Relaxed structures: NbPd9Ag2

One point defect at a time was put into NbPd9Ag2: Ag-on-Pd antisite (site 2 of 4); Pd-on-Ag antisite. The perfect cell has 24 atoms. Its lattice was held, and the atoms relaxed.

NbPd9Ag2 (P4/mmm), relaxed in r2SCAN:
{"group": "P4/mmm", "cell": {"a": 3.95, "c": 11.863}, "sites": [["Ag", "2g", 0, 0, 0.3337], ["Nb", "1a", 0, 0, 0], ["Pd", "1c", 0.5, 0.5, 0], ["Pd", "2e", 0, 0.5, 0.5], ["Pd", "2h", 0.5, 0.5, 0.3289], ["Pd", "4i", 0, 0.5, 0.1593]]}

NbPd9Ag2 (P4/mmm), relaxed in PBEsol:
{"group": "P4/mmm", "cell": {"a": 3.918, "c": 11.745}, "sites": [["Ag", "2g", 0, 0, 0.3339], ["Nb", "1a", 0, 0, 0], ["Pd", "1c", 0.5, 0.5, 0], ["Pd", "2e", 0, 0.5, 0.5], ["Pd", "2h", 0.5, 0.5, 0.3301], ["Pd", "4i", 0, 0.5, 0.1605]]}

NbPd9Ag2 (P4/mmm), relaxed in r2SCAN+D3(BJ):
{"group": "P4/mmm", "cell": {"a": 3.927, "c": 11.778}, "sites": [["Ag", "2g", 0, 0, 0.3337], ["Nb", "1a", 0, 0, 0], ["Pd", "1c", 0.5, 0.5, 0], ["Pd", "2e", 0, 0.5, 0.5], ["Pd", "2h", 0.5, 0.5, 0.3295], ["Pd", "4i", 0, 0.5, 0.16]]}

A neutral Ag-on-Pd antisite (site 2 of 4) in NbPd9Ag2 (P4/mmm), 24-atom cell, relaxed in r2SCAN:
{"group": "Fmmm", "cell": {"a": 7.9, "b": 7.9, "c": 23.725}, "sites": [["Ag", "4a", 0, 0, 0], ["Ag", "16n", 0.2491, 0, 0.4164], ["Nb", "8d", 0.25, 0, 0.25], ["Pd", "4b", 0, 0, 0.5], ["Pd", "8c", 0, 0.25, 0.25], ["Pd", "8e", 0.25, 0.25, 0], ["Pd", "8i", 0, 0, 0.1703], ["Pd", "8i", 0, 0, 0.3292], ["Pd", "16j", 0.25, 0.25, 0.1705], ["Pd", "16m", 0, 0.2488, 0.4141]]}

A neutral Ag-on-Pd antisite (site 2 of 4) in NbPd9Ag2 (P4/mmm), 24-atom cell, relaxed in PBEsol:
{"group": "Fmmm", "cell": {"a": 7.837, "b": 7.837, "c": 23.49}, "sites": [["Ag", "4a", 0, 0, 0], ["Ag", "16n", 0.2495, 0, 0.4165], ["Nb", "8d", 0.25, 0, 0.25], ["Pd", "4b", 0, 0, 0.5], ["Pd", "8c", 0, 0.25, 0.25], ["Pd", "8e", 0.25, 0.25, 0], ["Pd", "8i", 0, 0, 0.1697], ["Pd", "8i", 0, 0, 0.3298], ["Pd", "16j", 0.25, 0.25, 0.1699], ["Pd", "16m", 0, 0.2484, 0.4146]]}

A neutral Ag-on-Pd antisite (site 2 of 4) in NbPd9Ag2 (P4/mmm), 24-atom cell, relaxed in r2SCAN+D3(BJ):
{"group": "Fmmm", "cell": {"a": 7.854, "b": 7.854, "c": 23.556}, "sites": [["Ag", "4a", 0, 0, 0], ["Ag", "16n", 0.2492, 0, 0.4165], ["Nb", "8d", 0.25, 0, 0.25], ["Pd", "4b", 0, 0, 0.5], ["Pd", "8c", 0, 0.25, 0.25], ["Pd", "8e", 0.25, 0.25, 0], ["Pd", "8i", 0, 0, 0.1699], ["Pd", "8i", 0, 0, 0.3296], ["Pd", "16j", 0.25, 0.25, 0.1702], ["Pd", "16m", 0, 0.2488, 0.4144]]}

A neutral Pd-on-Ag antisite in NbPd9Ag2 (P4/mmm), 24-atom cell, relaxed in r2SCAN:
{"group": "I4mm", "cell": {"a": 5.586, "c": 23.725}, "sites": [["Ag", "2a", 0, 0, 0.3333], ["Ag", "2a", 0, 0, 0.6667], ["Ag", "2a", 0, 0, 0.8323], ["Nb", "2a", 0, 0, 0.5004], ["Nb", "2a", 0, 0, 0.9996], ["Pd", "2a", 0, 0, 0.1671], ["Pd", "4b", 0, 0.5, 0.0007], ["Pd", "4b", 0, 0.5, 0.1644], ["Pd", "4b", 0, 0.5, 0.3352], ["Pd", "8c", 0.2484, 0.2484, 0.2492], ["Pd", "8c", 0.2486, 0.2486, 0.0803], ["Pd", "8c", 0.2499, 0.2499, 0.9205]]}

A neutral Pd-on-Ag antisite in NbPd9Ag2 (P4/mmm), 24-atom cell, relaxed in PBEsol:
{"group": "I4mm", "cell": {"a": 5.541, "c": 23.49}, "sites": [["Ag", "2a", 0, 0, 0.3332], ["Ag", "2a", 0, 0, 0.6667], ["Ag", "2a", 0, 0, 0.8323], ["Nb", "2a", 0, 0, 0.5004], ["Nb", "2a", 0, 0, 0.9996], ["Pd", "2a", 0, 0, 0.1674], ["Pd", "4b", 0, 0.5, 0.0006], ["Pd", "4b", 0, 0.5, 0.1649], ["Pd", "4b", 0, 0.5, 0.3347], ["Pd", "8c", 0.2485, 0.2485, 0.2492], ["Pd", "8c", 0.2486, 0.2486, 0.0809], ["Pd", "8c", 0.25, 0.25, 0.9199]]}

A neutral Pd-on-Ag antisite in NbPd9Ag2 (P4/mmm), 24-atom cell, relaxed in r2SCAN+D3(BJ):
{"group": "I4mm", "cell": {"a": 5.553, "c": 23.556}, "sites": [["Ag", "2a", 0, 0, 0.3333], ["Ag", "2a", 0, 0, 0.6667], ["Ag", "2a", 0, 0, 0.8324], ["Nb", "2a", 0, 0, 0.5004], ["Nb", "2a", 0, 0, 0.9996], ["Pd", "2a", 0, 0, 0.1672], ["Pd", "4b", 0, 0.5, 0.0006], ["Pd", "4b", 0, 0.5, 0.1647], ["Pd", "4b", 0, 0.5, 0.335], ["Pd", "8c", 0.2486, 0.2486, 0.2492], ["Pd", "8c", 0.2487, 0.2487, 0.0806], ["Pd", "8c", 0.2499, 0.2499, 0.9202]]}
